Computed properties of SrCaPb2O6 (Imm2)

SrCaPb2O6 was derived from SrCaRu2O6 (Imm2; itself made from SrRuO3 by substitution) by replacing Ru by Pb.

VASP relaxed the cell in LDA, with PBE PAW potentials (O, Ca_sv, Sr_sv, Pb_d), a 520 eV cutoff, Gaussian smearing of 0.1 eV. A copy was also relaxed with the machine-learned potential SevenNet-l3i5.

Computing times, on virtual CPUs of a shared server
Method | k-points | One run
LDA (VASP) | 8×8×8 | 3.4 min on 4 CPUs
SevenNet-l3i5 | n/a | 1.2 s on 1 CPU
One run is the wall time to compute the 10-atom cell from scratch, at fixed geometry with those k-points, plus any analysis of its bands, orbitals and charges, which differs between methods.

Spin-orbit coupling is left out of the properties listed below, though the crystal holds Pb.

Orthorhombic, Imm2 (No. 44), with a = 5.840 Å, b = 8.241 Å, c = 5.820 Å
O 8e (0.240, 0.179, 0.240), 2a (0, 0, 0.633), 2b (0, 1/2, 0.392)
Ca 2a (0, 0, 0.032)
Sr 2b (1/2, 0, 0.479)
Pb 4d (0, 0.249, 0.502)

Sr has 5 O at 2.40 to 2.53 Å; Ca has 5 O at 2.33 to 2.36 Å; Pb has 6 O at 2.14 to 2.19 Å.

Band gap (eV): LDA gives 0.62
Formation energy (eV/atom): LDA gives −2.093, SevenNet-l3i5 gives −1.717
Volume per atom (Å³): LDA gives 14.01, SevenNet-l3i5 gives 15.04
Harmonic-mean electron mass (m_e): LDA gives 0.392
Harmonic-mean hole mass (m_e): LDA gives 0.96

In LDA the gap is indirect; the valence edge is mainly O p; the conduction edge is mainly O p and Pb s. Local-orbital PBE in the program SIESTA disagrees on the band gap, giving 0.24 eV.

At 0 K, SevenNet-l3i5 finds it unstable, with imaginary vibration at the zone centre (down to 90i cm⁻¹).